Hf5SiN8 (I-4)

Hf5SiN8 was built from Ge5SiN8 (I-4; itself made from Ge3N4 by substitution) by replacing Ge by Hf.

The geometry is from PBE (VASP, 520 eV cutoff) under symmetry constraints. Single-point runs followed with the hybrid HSE06@PBE (GPAW). Values from the machine-learned potential PET-OMat-S follow a separate relaxation.

Computing times, on virtual CPUs of a shared server
Method | k-points | One run
PBE (VASP) | 5×5×5 | not given
HSE06@PBE (GPAW) | 3×3×3 | 4.4 min on 4 CPUs
PET-OMat-S | n/a | under 1 s on 1 CPU
One run is the wall time to compute the 14-atom cell from scratch, at fixed geometry with those k-points, plus any analysis of its bands, orbitals and charges, which differs between methods.

A machine-learned potential finds that this structure, once disturbed, distorts and gains at least 40 meV per atom. The HSE06@PBE k-mesh misses a band edge, which was reached by a step of 0.13 eV along the PBE bands.

The crystal is tetragonal (I-4). Its primitive cell in POSCAR format:
Hf5SiN8
1.0
-3.7175 -3.7175 3.3261
3.7175 3.7175 3.3261
-3.7175 3.7175 -3.3261
N Si Hf
8 1 5
Direct
0.0853 0.8539 0.7127
0.6029 0.3481 0.1758
0.5729 0.3971 0.7452
0.6519 0.8277 0.2548
0.1461 0.8588 0.2314
0.1723 0.4271 0.8242
0.6274 0.9147 0.7686
0.1412 0.3726 0.2873
0.5 0.5 0
0.3769 0.9278 0.0583
0.25 0.75 0.5
0.8695 0.3187 0.9417
0.0722 0.1305 0.4491
0.6813 0.6231 0.5509

Property | PBE | HSE06@PBE | PET-OMat-S
Band gap (eV) | 1.80 | 2.71 | n/a
Formation energy (eV/atom) | −1.385 | n/a | −1.449
Volume per atom (Å³) | 13.13 | n/a | 13.19
Harmonic-mean electron mass (m_e) | 1.560 | n/a | n/a

In PBE the gap is nearly direct; the valence edge is mainly N p; the conduction edge is mainly Hf d and N p.

At 0 K, PET-OMat-S finds it unstable against strain.